Relaxed structures from a DFT study of Ge (Fd-3m) with Sn on 1.85% of the Ge sites (8.1×10²⁰ cm⁻³); periodic array of neutral dopants, at the undoped r2SCAN lattice

They can include metastable forms, forms that only their symmetry keeps from distorting, and reference structures, such as a clean host or a free molecule. Many lattices were held, and may come from another functional.

A doped cell (Ge53Sn), relaxed in r2SCAN on the undoped crystal's lattice:
{"group": "F-43m", "cell": {"a": 17.029}, "sites": [["Ge", "4a", 0, 0, 0], ["Ge", "16e", 0.0833, 0.0833, 0.5833], ["Ge", "16e", 0.0834, 0.0834, 0.9166], ["Ge", "16e", 0.1628, 0.1628, 0.3372], ["Ge", "16e", 0.1666, 0.1666, 0.6666], ["Ge", "24f", 0, 0, 0.3332], ["Ge", "24g", 0.0835, 0.25, 0.75], ["Ge", "48h", 0, 0.1668, 0.1668], ["Ge", "48h", 0.0825, 0.0825, 0.2501], ["Sn", "4c", 0.25, 0.25, 0.25]]}
